Relaxed structures: In6NP5

In In6NP5, one In atom in 12 (site 4 of 4) was replaced by Fe, Ge or Sn. All runs used one cell of 24 atoms, in which the atoms and the lattice relaxed.

In6NP5 (Pmm2), relaxed in r2SCAN+rVV10:
{"group": "Pmm2", "cell": {"a": 4.048, "b": 12.26, "c": 5.692}, "sites": [["In", "1a", 0, 0, 0.9372], ["In", "1d", 0.5, 0.5, 0.517], ["In", "2g", 0, 0.328, 0.0147], ["In", "2h", 0.5, 0.1434, 0.5138], ["N", "1c", 0.5, 0, 0.7436], ["P", "1b", 0, 0.5, 0.2551], ["P", "2g", 0, 0.1522, 0.2451], ["P", "2h", 0.5, 0.3225, 0.7499]]}

Fe substituting for In (site 4 of 4) in In6NP5 (Pmm2), 1 in 12, spin-polarized, relaxed in r2SCAN:
{"group": "Amm2", "cell": {"a": 12.209, "b": 8.063, "c": 11.333}, "sites": [["Fe", "2b", 0.5, 0, 0.9898], ["In", "2b", 0.5, 0, 0.4936], ["In", "4c", 0.144, 0, 0.4938], ["In", "4c", 0.1472, 0, 0.992], ["In", "4d", 0, 0.2493, 0.2815], ["In", "8f", 0.3324, 0.2491, 0.7429], ["N", "2a", 0, 0, 0.3789], ["N", "2a", 0, 0, 0.8795], ["P", "4c", 0.3232, 0, 0.3753], ["P", "4c", 0.3352, 0, 0.8811], ["P", "4e", 0.5, 0.2324, 0.1121], ["P", "8f", 0.1543, 0.2498, 0.6288]]}

Fe substituting for In (site 4 of 4) in In6NP5 (Pmm2), 1 in 12, spin-polarized, relaxed in PBEsol (doubtful):
{"group": "Amm2", "cell": {"a": 12.07, "b": 7.989, "c": 11.275}, "sites": [["Fe", "2b", 0.5, 0, 0.9906], ["In", "2b", 0.5, 0, 0.4954], ["In", "4c", 0.1443, 0, 0.4941], ["In", "4c", 0.1497, 0, 0.9905], ["In", "4d", 0, 0.2488, 0.2828], ["In", "8f", 0.3346, 0.2482, 0.7427], ["N", "2a", 0, 0, 0.3787], ["N", "2a", 0, 0, 0.8795], ["P", "4c", 0.3236, 0, 0.3751], ["P", "4c", 0.3449, 0, 0.8857], ["P", "4e", 0.5, 0.2224, 0.1059], ["P", "8f", 0.1548, 0.25, 0.1292]]}

Fe substituting for In (site 4 of 4) in In6NP5 (Pmm2), 1 in 12, spin-polarized, relaxed in r2SCAN+rVV10:
{"group": "Amm2", "cell": {"a": 12.176, "b": 8.032, "c": 11.288}, "sites": [["Fe", "2b", 0.5, 0, 0.9893], ["In", "2b", 0.5, 0, 0.4935], ["In", "4c", 0.1439, 0, 0.4939], ["In", "4c", 0.1471, 0, 0.9918], ["In", "4d", 0, 0.2493, 0.282], ["In", "8f", 0.3324, 0.2491, 0.7427], ["N", "2a", 0, 0, 0.3787], ["N", "2a", 0, 0, 0.8792], ["P", "4c", 0.3231, 0, 0.3756], ["P", "4c", 0.3351, 0, 0.8813], ["P", "4e", 0.5, 0.232, 0.1119], ["P", "8f", 0.1541, 0.2499, 0.629]]}

Ge substituting for In (site 4 of 4) in In6NP5 (Pmm2), 1 in 12, relaxed in r2SCAN:
{"group": "Amm2", "cell": {"a": 12.27, "b": 8.101, "c": 11.35}, "sites": [["Ge", "2b", 0.5, 0, 0.9886], ["In", "2b", 0.5, 0, 0.4881], ["In", "4c", 0.1424, 0, 0.495], ["In", "4c", 0.1456, 0, 0.993], ["In", "4d", 0, 0.2497, 0.2859], ["In", "8f", 0.33, 0.2466, 0.2416], ["N", "2a", 0, 0, 0.3801], ["N", "2a", 0, 0, 0.8804], ["P", "4c", 0.3224, 0, 0.376], ["P", "4c", 0.3362, 0, 0.877], ["P", "4e", 0.5, 0.2353, 0.1121], ["P", "8f", 0.153, 0.2498, 0.6296]]}

Ge substituting for In (site 4 of 4) in In6NP5 (Pmm2), 1 in 12, relaxed in PBEsol:
{"group": "Amm2", "cell": {"a": 12.214, "b": 8.065, "c": 11.3}, "sites": [["Ge", "2b", 0.5, 0, 0.9883], ["In", "2b", 0.5, 0, 0.4881], ["In", "4c", 0.1424, 0, 0.4953], ["In", "4c", 0.1457, 0, 0.9929], ["In", "4d", 0, 0.2497, 0.2861], ["In", "8f", 0.3299, 0.2467, 0.2415], ["N", "2a", 0, 0, 0.3798], ["N", "2a", 0, 0, 0.8801], ["P", "4c", 0.322, 0, 0.3762], ["P", "4c", 0.3352, 0, 0.8769], ["P", "4e", 0.5, 0.236, 0.1124], ["P", "8f", 0.1526, 0.25, 0.1296]]}

Ge substituting for In (site 4 of 4) in In6NP5 (Pmm2), 1 in 12, relaxed in r2SCAN+rVV10:
{"group": "Amm2", "cell": {"a": 12.235, "b": 8.072, "c": 11.299}, "sites": [["Ge", "2b", 0.5, 0, 0.9884], ["In", "2b", 0.5, 0, 0.4881], ["In", "4c", 0.1423, 0, 0.4951], ["In", "4c", 0.1457, 0, 0.9926], ["In", "4d", 0, 0.2496, 0.2863], ["In", "8f", 0.3299, 0.2466, 0.2414], ["N", "2a", 0, 0, 0.3798], ["N", "2a", 0, 0, 0.88], ["P", "4c", 0.3222, 0, 0.3763], ["P", "4c", 0.3361, 0, 0.8771], ["P", "4e", 0.5, 0.2353, 0.1122], ["P", "8f", 0.1527, 0.25, 0.6297]]}

Sn substituting for In (site 4 of 4) in In6NP5 (Pmm2), 1 in 12, relaxed in r2SCAN:
{"group": "Amm2", "cell": {"a": 12.353, "b": 8.152, "c": 11.431}, "sites": [["In", "2b", 0.5, 0, 0.4877], ["In", "4c", 0.1418, 0, 0.9937], ["In", "4c", 0.142, 0, 0.4938], ["In", "4d", 0, 0.2499, 0.2855], ["In", "8f", 0.3258, 0.2466, 0.2417], ["N", "2a", 0, 0, 0.3794], ["N", "2a", 0, 0, 0.879], ["P", "4c", 0.3225, 0, 0.3756], ["P", "4c", 0.3243, 0, 0.8736], ["P", "4e", 0.5, 0.2487, 0.1211], ["P", "8f", 0.1512, 0.2499, 0.6279], ["Sn", "2b", 0.5, 0, 0.9892]]}

Sn substituting for In (site 4 of 4) in In6NP5 (Pmm2), 1 in 12, relaxed in PBEsol:
{"group": "Amm2", "cell": {"a": 12.294, "b": 8.114, "c": 11.379}, "sites": [["In", "2b", 0.5, 0, 0.4875], ["In", "4c", 0.1419, 0, 0.9938], ["In", "4c", 0.142, 0, 0.494], ["In", "4d", 0, 0.2499, 0.2858], ["In", "8f", 0.3257, 0.2466, 0.2416], ["N", "2a", 0, 0, 0.379], ["N", "2a", 0, 0, 0.8786], ["P", "4c", 0.3221, 0, 0.3757], ["P", "4c", 0.3235, 0, 0.8734], ["P", "4e", 0.5, 0.2494, 0.1214], ["P", "8f", 0.1507, 0.25, 0.6279], ["Sn", "2b", 0.5, 0, 0.9889]]}

Sn substituting for In (site 4 of 4) in In6NP5 (Pmm2), 1 in 12, relaxed in r2SCAN+rVV10:
{"group": "Amm2", "cell": {"a": 12.319, "b": 8.121, "c": 11.377}, "sites": [["In", "2b", 0.5, 0, 0.4875], ["In", "4c", 0.1418, 0, 0.9935], ["In", "4c", 0.1419, 0, 0.4937], ["In", "4d", 0, 0.2499, 0.2859], ["In", "8f", 0.3256, 0.2466, 0.2415], ["N", "2a", 0, 0, 0.379], ["N", "2a", 0, 0, 0.8785], ["P", "4c", 0.3223, 0, 0.3759], ["P", "4c", 0.324, 0, 0.8737], ["P", "4e", 0.5, 0.2488, 0.1213], ["P", "8f", 0.1509, 0.2499, 0.628], ["Sn", "2b", 0.5, 0, 0.9889]]}
